Crystal record: Sc4IrPd3 (P4/mmm)

Sc4IrPd3 was built from Sc4RhPd3 (P4/mmm) by replacing Rh by Ir.

Method
r2SCAN: meta-GGA DFT, gave the structure
PBEsol: plane-wave DFT, relaxed for itself

Computing times, on virtual CPUs of a shared AMD EPYC server
Method | k-points | One run
r2SCAN | 11×11×3 | 46 s on 1 CPU
PBEsol | 11×11×3 | 32 s on 1 CPU
r2SCAN+SOC | 11×11×3 | 47 s on 2 CPUs
HSE06 | 9×9×3 | 1.8 min on 6 CPUs
HSE03 | 9×9×3 | 87 s on 6 CPUs
One run is the wall time to compute the 8-atom cell from scratch, at fixed geometry with those k-points, plus any analysis of its bands, orbitals and charges, which differs between methods.

The resistivity is only the part that phonons cause in a perfect, ordered crystal, by the Boltzmann equation with harmonic phonons and no thermal expansion. In tests, half of 74 compounds measured 1.1 to 2 times r2SCAN's value, or 1.2 to 2.1 times PBEsol's, in part from their defects. A quarter measured more, carbides often several times as much, and a few about a third less than was computed. Spin-orbit coupling is left out, and can matter with Ir: in tests with Ta, W, Re, Ir and Pt, leaving it out put the resistivity 4 to 36% low. The mean over directions is the inverse of the mean conductivity, and is near a polycrystal's value. The k-mesh alone can make changes of about 3% in the density of states, so its trend here is hardly resolved.

Properties
Property | r2SCAN | PBEsol
Formation energy (eV/atom) | −0.989 | −0.928
Volume per atom (Å³) | 17.52 | 17.10
Resistivity from phonons at 300 K (mean over directions), in μΩ cm | 12.1 | 13.8
Bulk modulus (GPa) | n/a | 135

It has no band gap in r2SCAN. It has none in HSE06 or HSE03 either.

Stability
At 0 K, r2SCAN finds no imaginary vibration in a supercell of 256 atoms.

Structure
The crystal is tetragonal (P4/mmm). Its primitive cell in POSCAR format:
Sc4IrPd3
1.0
3.2323 0 0
0 3.2323 0
0 0 13.4118
Sc Ir Pd
4 1 3
Direct
0 0 0.121
0 0 0.879
0 0 0.3734
0 0 0.6266
0.5 0.5 0
0.5 0.5 0.5
0.5 0.5 0.2481
0.5 0.5 0.7519